Relaxed structures: In2AlN3

One point defect at a time was put into In2AlN3: N vacancy (next to 2 Al and 2 In); Al vacancy. The perfect cell has 24 atoms. Its lattice was held, and the atoms relaxed.

A neutral N vacancy (next to 2 Al and 2 In) in In2AlN3 (Cmc21), 24-atom cell, relaxed in PBE:
23
Lattice="-3.4046 0 5.516 -3.4046 0 -5.516 -1.7023 -8.9622 0" pbc="T T T"
N -5.102 -8.208 -3.605
N -3.396 -5.053 -3.353
In -3.4 -7.131 -2.752
In -5.109 -3.916 -2.744
Al -3.594 -0.875 -2.713
N -3.432 -0.81 -0.841
N -1.701 -3.917 -0.653
N -5.113 -3.918 -0.602
N -6.807 -7.214 -0.545
N -3.402 -7.225 -0.536
In -1.701 -1.864 -0.051
Al -5.109 -8.047 -0.011
Al -1.695 -8.046 -0.009
In -6.818 -5.075 0
In -3.401 -5.075 -0.026
In -5.104 -1.885 0.2
N -5.104 -8.205 1.911
N -3.431 -5.009 2.135
N -1.7 -1.802 2.164
In -3.404 -7.057 2.746
In -5.121 -3.767 2.687
Al -3.204 -0.87 2.802
N -3.375 -0.809 4.672

A neutral Al vacancy in In2AlN3 (Cmc21), 24-atom cell, spin-polarized, relaxed in PBE:
23
Lattice="-3.4046 0 5.516 -3.4046 0 -5.516 -1.7023 -8.9622 0" pbc="T T T"
N -5.116 -8.134 -3.557
N -4.853 -1.917 -3.418
N -3.401 -5.105 -3.338
Al -3.42 -0.901 -2.775
In -3.389 -7.172 -2.726
In -5.091 -3.91 -2.749
N -3.408 -0.762 -0.86
N -5.097 -3.93 -0.601
N -1.704 -3.933 -0.606
N -6.823 -7.17 -0.549
N -3.389 -7.184 -0.544
Al -5.107 -8.007 -0.071
In -6.804 -5.058 0.028
In -3.403 -5.076 0.011
In -1.735 -1.851 -0.031
In -5.075 -1.849 -0.022
Al -1.7 -7.967 0.054
N -5.101 -7.926 1.8
N -5.382 -1.917 2.105
N -3.396 -5.041 2.166
In -3.417 -7.122 2.782
In -5.113 -3.916 2.76
N -3.404 -0.768 4.965
